Relaxed structures: CoNi2Cu5

Films of CoNi2Cu5 with (11-20) faces were cut to different thicknesses. Each has the bulk's composition, and bare surfaces. The in-plane lattice was held at the bulk's, and all atoms relaxed.

CoNi2Cu5 (R3m), spin-polarized, relaxed in PBEsol:
{"group": "R3m", "cell": {"a": 2.485, "c": 49.058}, "sites": [["Co", "3a", 0, 0, 0.2485], ["Cu", "3a", 0, 0, 0.3754], ["Cu", "3a", 0, 0, 0.5003], ["Cu", "3a", 0, 0, 0.6239], ["Cu", "3a", 0, 0, 0.7511], ["Cu", "3a", 0, 0, 0.9997], ["Ni", "3a", 0, 0, 0.1257], ["Ni", "3a", 0, 0, 0.8755]]}

The (11-20) surface of CoNi2Cu5 (R3m), 3.7 Å film, spin-polarized, relaxed in r2SCAN:
24
Lattice="16.5529 0.0067 0 -0.3775 4.3029 0 0 0 15.4846" pbc="T T F"
Cu 8.267 0.018 6.533
Cu 14.424 0.472 6.532
Cu 4.078 1.131 6.535
Cu -0.168 2.12 6.528
Cu 1.75 3.784 6.528
Ni 10.209 1.639 6.617
Ni 5.97 2.735 6.619
Co 12.083 3.183 6.659
Ni 6.174 0.578 7.742
Co 12.279 1.048 7.742
Cu 1.95 1.627 7.742
Cu 8.072 2.166 7.742
Cu 14.281 2.618 7.742
Cu 3.855 3.296 7.742
Ni 9.994 3.783 7.742
Cu -0.365 4.277 7.742
Co 12.083 3.183 8.826
Cu 4.078 1.131 8.95
Ni 10.209 1.639 8.867
Ni 5.97 2.735 8.866
Cu 8.267 0.018 8.952
Cu 14.424 0.472 8.952
Cu -0.168 2.12 8.956
Cu 1.75 3.784 8.956

The (11-20) surface of CoNi2Cu5 (R3m), 3.7 Å film, spin-polarized, relaxed in PBEsol:
24
Lattice="16.4154 0 0 -0.3761 4.287 0 0 0 15.4846" pbc="T T F"
Cu 8.212 0.007 6.534
Cu 14.273 0.488 6.534
Cu 4.045 1.125 6.537
Cu -0.178 2.124 6.53
Cu 1.728 3.777 6.532
Ni 10.148 1.612 6.612
Ni 5.934 2.714 6.622
Co 11.978 3.156 6.662
Ni 6.124 0.564 7.742
Co 12.157 1.028 7.742
Cu 1.929 1.629 7.742
Cu 8.025 2.142 7.742
Cu 14.149 2.623 7.742
Cu 3.829 3.281 7.742
Ni 9.926 3.75 7.742
Cu 16.033 4.275 7.742
Co 11.978 3.156 8.822
Cu 4.045 1.125 8.948
Ni 10.148 1.612 8.873
Ni 5.934 2.714 8.862
Cu 8.212 0.007 8.95
Cu 14.273 0.488 8.951
Cu -0.178 2.124 8.955
Cu 1.728 3.777 8.952

The (11-20) surface of CoNi2Cu5 (R3m), 5.0 Å film, spin-polarized, relaxed in r2SCAN:
32
Lattice="16.5529 0.0067 0 -0.3775 4.3029 0 0 0 16.7269" pbc="T T F"
Cu 1.754 3.781 6.549
Cu 8.264 0.013 6.558
Cu 14.413 0.495 6.558
Cu 4.085 1.114 6.555
Ni 10.216 1.626 6.65
Cu -0.176 2.13 6.55
Ni 5.98 2.722 6.64
Co 12.075 3.188 6.702
Ni 6.162 0.566 7.736
Co 12.275 1.068 7.696
Cu 1.95 1.629 7.672
Cu 8.074 2.157 7.687
Cu 14.267 2.641 7.674
Cu 3.867 3.277 7.675
Ni 10.01 3.775 7.706
Cu -0.364 4.286 7.676
Cu 8.263 0.006 9.04
Ni 10.199 1.624 9.021
Ni 5.973 2.718 8.991
Co 12.086 3.219 9.031
Cu 14.456 0.49 9.053
Cu 4.056 1.126 9.052
Cu -0.175 2.134 9.051
Cu 1.762 3.78 9.055
Co 12.263 1.037 10.025
Ni 6.168 0.57 10.087
Ni 10.027 3.778 10.077
Cu 1.943 1.63 10.178
Cu 8.075 2.164 10.169
Cu 14.224 2.646 10.169
Cu 3.896 3.265 10.172
Cu -0.364 4.282 10.176

The (11-20) surface of CoNi2Cu5 (R3m), 5.0 Å film, spin-polarized, relaxed in PBEsol:
32
Lattice="16.4154 0 0 -0.3761 4.287 0 0 0 16.7269" pbc="T T F"
Cu 4.056 1.108 6.548
Cu -0.184 2.121 6.545
Cu 1.736 3.763 6.545
Cu 8.206 0.015 6.551
Cu 14.275 0.486 6.553
Ni 10.146 1.626 6.635
Ni 5.934 2.708 6.65
Co 11.967 3.172 6.717
Ni 6.123 0.563 7.717
Co 12.161 1.045 7.702
Cu 1.929 1.618 7.675
Cu 8.022 2.154 7.695
Cu 14.132 2.62 7.683
Cu 3.84 3.262 7.688
Ni 9.93 3.768 7.707
Cu -0.374 4.268 7.673
Cu 8.21 0.01 9.032
Cu 14.32 0.477 9.044
Cu 4.028 1.118 9.039
Ni 10.118 1.625 9.02
Ni 5.935 2.706 9.01
Co 11.973 3.188 9.025
Cu -0.186 2.124 9.054
Cu 1.741 3.761 9.052
Co 12.155 1.029 10.01
Ni 6.122 0.564 10.077
Ni 9.958 3.769 10.092
Cu 1.924 1.619 10.182
Cu 8.018 2.159 10.175
Cu 14.087 2.63 10.174
Cu 3.868 3.251 10.179
Cu -0.372 4.265 10.182

The (11-20) surface of CoNi2Cu5 (R3m), 6.2 Å film, spin-polarized, relaxed in r2SCAN:
40
Lattice="16.5529 0.0067 0 -0.3775 4.3029 0 0 0 17.9692" pbc="T T F"
Cu 8.284 0.011 6.536
Cu 14.408 0.493 6.53
Cu 4.085 1.121 6.529
Cu -0.181 2.133 6.524
Cu 1.751 3.787 6.519
Ni 5.983 2.725 6.644
Ni 10.236 1.628 6.652
Co 12.047 3.206 6.667
Ni 6.173 0.568 7.714
Co 12.275 1.043 7.74
Cu 1.949 1.633 7.68
Cu 8.089 2.156 7.698
Cu 14.251 2.639 7.684
Cu 3.861 3.283 7.689
Ni 10.001 3.769 7.717
Cu -0.369 4.286 7.682
Cu 8.262 0.012 8.985
Cu 14.448 0.482 8.985
Cu 4.072 1.128 8.985
Ni 10.211 1.617 8.985
Cu -0.171 2.132 8.985
Ni 5.979 2.723 8.985
Co 12.077 3.18 8.985
Cu 1.752 3.789 8.985
Co 12.275 1.043 10.229
Ni 6.173 0.568 10.255
Cu 1.949 1.633 10.29
Cu 8.089 2.156 10.271
Cu 14.251 2.639 10.286
Cu 3.861 3.283 10.281
Ni 10.001 3.769 10.253
Cu -0.369 4.286 10.287
Ni 10.236 1.628 11.318
Ni 5.983 2.725 11.325
Co 12.047 3.206 11.302
Cu 8.284 0.011 11.434
Cu 14.408 0.493 11.439
Cu 4.085 1.121 11.441
Cu -0.181 2.133 11.445
Cu 1.751 3.787 11.45

The (11-20) surface of CoNi2Cu5 (R3m), 6.2 Å film, spin-polarized, relaxed in PBEsol:
40
Lattice="16.4154 0 0 -0.3761 4.287 0 0 0 17.9692" pbc="T T F"
Cu 8.214 0.007 6.538
Cu 14.258 0.498 6.535
Cu 4.061 1.114 6.531
Cu -0.188 2.127 6.527
Cu 1.735 3.777 6.525
Ni 10.152 1.604 6.645
Ni 5.938 2.71 6.659
Co 11.962 3.169 6.698
Ni 6.129 0.562 7.725
Cu 1.932 1.629 7.685
Cu 8.026 2.146 7.703
Cu 14.125 2.629 7.695
Cu 3.838 3.269 7.692
Ni 9.931 3.746 7.715
Cu 16.032 4.275 7.687
Co 12.158 1.033 7.75
Cu 8.207 0.008 8.985
Cu 14.304 0.479 8.985
Cu 4.043 1.123 8.985
Ni 10.14 1.608 8.985
Cu -0.178 2.128 8.985
Ni 5.932 2.711 8.985
Co 11.98 3.172 8.985
Cu 1.734 3.779 8.985
Ni 6.129 0.562 10.244
Co 12.158 1.033 10.219
Cu 1.932 1.629 10.284
Cu 8.026 2.146 10.267
Cu 14.125 2.629 10.275
Cu 3.838 3.269 10.277
Ni 9.931 3.746 10.254
Cu 16.032 4.275 10.283
Ni 10.152 1.604 11.324
Ni 5.938 2.71 11.31
Co 11.962 3.169 11.272
Cu 8.214 0.007 11.432
Cu 14.258 0.498 11.435
Cu 4.061 1.114 11.439
Cu -0.188 2.127 11.443
Cu 1.735 3.777 11.444
